RhCuSe4 (P2/m)

The starting structure is a calculated one from the Alexandria database (agm003273018).

Method
r2SCAN: meta-GGA DFT (our DFT code), gave the structure
PBEsol: plane-wave DFT (our DFT code), relaxed for itself
PET-OMat-S: machine-learned potential, relaxed for itself
LDA: plane-wave DFT (VASP), at the r2SCAN geometry

Computing times, on virtual CPUs of a shared AMD EPYC server
Method | k-points | One run
r2SCAN (our DFT code) | 8×11×6 | 2 min on 1 CPU
r2SCAN (VASP) | 8×11×6 | not given
PBEsol (our DFT code) | 8×11×6 | 80 s on 1 CPU
LDA (VASP) | 8×11×6 | not given
TM (VASP) | 8×11×6 | not given
r2SCAN+SOC (our DFT code) | 8×11×6 | 2.7 min on 2 CPUs
HSE06 (our DFT code) | 8×10×6 | 2.6 min on 12 CPUs
PET-OMat-S | n/a | under 1 s on 1 CPU
PBEsol+DMFT (w2dynamics) | 10×8×6 | not given
One run is the wall time to compute the 6-atom cell from scratch, at fixed geometry with those k-points, plus any analysis of its bands, orbitals and charges, which differs between methods. DMFT's k-points and times are for primitive cells, which can have fewer atoms, and one run covers its bands and all the iterations of its loop.

The density of states is a broadened average over interpolated bands, and can be 20% or more from the value at the Fermi level itself.

Structure
The crystal is monoclinic (P2/m). Its primitive cell in extended XYZ format, in Å:
6
Lattice="4.9645 0 -0.0292 0 3.6362 0 -0.2323 0 6.8708" pbc="T T T"
Cu 0 0 0
Se 1.402 0 2.67
Se 3.33 0 4.172
Se 0.798 1.818 5.746
Se 3.934 1.818 1.096
Rh -0.116 1.818 3.435

Stability
At 0 K, PBEsol finds no imaginary vibration at the zone centre.

Properties
Formation energy (eV/atom): r2SCAN gives −0.341, PBEsol gives −0.296, PET-OMat-S gives −0.278
Volume per atom (Å³): r2SCAN gives 20.67, PBEsol gives 19.43, PET-OMat-S gives 20.74
Bulk modulus (GPa): PBEsol gives 50, PET-OMat-S gives 46
Density of states at E_F (states/eV per atom): r2SCAN gives 0.15, PBEsol gives 0.28, LDA gives 0.25
Shear modulus (GPa): PBEsol gives 32, PET-OMat-S gives 29
Debye temperature from elasticity (K): PBEsol gives 264, PET-OMat-S gives 254
Highest phonon at Γ (cm⁻¹): PBEsol gives 272, PET-OMat-S gives 265

It has no band gap in r2SCAN. Dynamical mean-field theory (PBEsol+DMFT in w2dynamics; U = 9.4 eV and J = 0.98 eV on Cu d; U = 4.5 eV and J = 0.67 eV on Rh d; a static U of 3 eV on Se p) describes the paramagnet at 600 K. Such results depend on U and J, and some true Mott insulators stay metals. The paramagnet is a Fermi liquid. It has a mass enhancement of 1.0 and no large unscreened d moment.